Relaxed structures: ZnWO4

The outermost plane of O on both faces of a (001) film of ZnWO4 was replaced by S or Se. The film has 18 atoms in its cell. They relaxed, at the in-plane lattice that an earlier step gave it.

A (001) film of ZnWO4, about 8 Å thick ({101} on the underlying tetragonal axes), relaxed in PBEsol:
18
Lattice="5.5341 0 0 0 4.6687 0 0 0 20.0346" pbc="T T F"
O 1.81 1.067 6.549
O 4.724 1.694 6.745
Zn 3.391 0.269 7.461
W 0.765 2.147 7.481
O 2.069 3.435 7.736
O 5.057 3.739 8.388
O 0.797 1.326 9.138
O 3.614 0.968 9.416
W 5.125 0 10.017
Zn 2.358 2.334 10.017
O 1.103 3.701 10.619
O 3.919 3.343 10.897
O 5.194 0.929 11.647
O 2.647 1.234 12.299
W 3.951 2.522 12.553
Zn 1.325 4.4 12.573
O 5.527 2.975 13.289
O 2.907 3.602 13.485

A (001) film of ZnWO4, about 8 Å thick ({101} on the underlying tetragonal axes), with S for the outermost O, relaxed in PBEsol:
18
Lattice="5.5341 0 0 0 4.6687 0 0 0 19.9357" pbc="T T F"
S 5.001 2.907 5.626
S 2.127 1.025 5.968
Zn 3.655 4.187 6.973
W 0.866 2.27 7.3
O 2.086 3.421 7.875
O 4.907 3.573 8.421
O 0.66 1.231 8.801
O 3.604 0.972 9.517
W 5.125 0 9.968
Zn 2.358 2.334 9.968
O 1.112 3.696 10.419
O 4.057 3.438 11.135
O 5.343 1.096 11.514
O 2.631 1.248 12.061
W 3.85 2.399 12.636
Zn 1.061 0.482 12.963
S 2.589 3.644 13.968
S 5.25 1.762 14.31

A (001) film of ZnWO4, about 8 Å thick ({101} on the underlying tetragonal axes), with Se for the outermost O, relaxed in PBEsol:
18
Lattice="5.5341 0 0 0 4.6687 0 0 0 19.9357" pbc="T T F"
Se 1.881 1.348 5.647
Se 4.839 3.568 5.866
Zn 3.317 0.152 7.313
W 0.782 2.396 7.436
O 2.14 3.373 8.079
O 5.029 3.336 8.682
O 0.721 1.072 8.754
O 3.582 0.877 9.193
W 5.125 0 9.968
Zn 2.358 2.334 9.968
O 1.135 3.791 10.742
O 3.996 3.597 11.182
O 5.221 1.332 11.253
O 2.576 1.296 11.857
W 3.934 2.272 12.5
Zn 1.399 4.517 12.622
Se 5.412 1.1 14.069
Se 2.836 3.321 14.289
